Crystal record: Ba2Mg4Au2ZnCd (P4mm)

Ba2Mg4Au2ZnCd was derived from BaMg2AuZn (I4mm) by making a 1 + 1 superlattice of Zn and Cd (001) planes.

Our DFT code relaxed the cell in r2SCAN, with our DFT code's soft PAW datasets, plane waves to 500 eV, Gaussian smearing of 0.1 eV. A copy was also relaxed with the hybrid HSE06 (our DFT code), PBEsol (VASP) and the hybrid HSEsol+SOC (our DFT code).

Computing times, on virtual CPUs of a shared AMD EPYC server
Method | k-points | One run
r2SCAN (our DFT code) | 7×7×3 | 93 s on 1 CPU
r2SCAN (GPAW) | 7×7×3 | not given
PBEsol (VASP) | 7×7×3 | not given
SCAN (VASP) | 7×7×3 | not given
HSE06 (our DFT code) | 7×7×3 | 67 s on 8 CPUs
HSEsol+SOC (our DFT code) | 7×7×3 | 4.8 min on 16 CPUs
One run is the wall time to compute the 10-atom cell from scratch, at fixed geometry with those k-points, plus any analysis of its bands, orbitals and charges, which differs between methods.

HSE06 tends to make a metal's bands too wide and its moments too large, so a GGA is often nearer to measurement. HSEsol+SOC tends to make a metal's bands too wide and its moments too large, so a GGA is often nearer to measurement. HSEsol is HSE06's screened hybrid on PBEsol in place of PBE. The density of states is a broadened average over interpolated bands, and can be 20% or more from the value at the Fermi level itself.

The crystal is tetragonal (P4mm). Its primitive cell in extended XYZ format, in Å:
10
Lattice="4.5866 0 0 0 4.5866 0 0 0 12.5461" pbc="T T T"
Mg 2.293 0 3.278
Mg 0 2.293 9.383
Mg 0 2.293 3.278
Mg 2.293 0 9.383
Cd 2.293 2.293 1.389
Zn 0 0 7.652
Ba 2.293 2.293 6.306
Ba 0 0 12.436
Au 0 0 4.898
Au 2.293 2.293 10.974

Method | Formation energy (eV/atom) | Volume per atom (Å³) | Density of states within 0.4 eV of E_F (states/eV per atom)
r2SCAN | −0.415 | 26.39 | 0.62
HSE06 | −0.382 | 26.96 | 0.57
PBEsol | −0.388 | 25.53 | 0.64
HSEsol+SOC | n/a | 25.83 | 0.56

It has no band gap in r2SCAN. It has none in HSE06 or HSEsol+SOC either. Local-orbital PBEsol in the program CP2K has no result, as it failed a test of convergence. r2SCAN-L in the program VASP has no result, as it failed a test of convergence.

At 0 K, the machine-learned potential SevenNet-0 finds no imaginary vibration in a supercell of 40 atoms.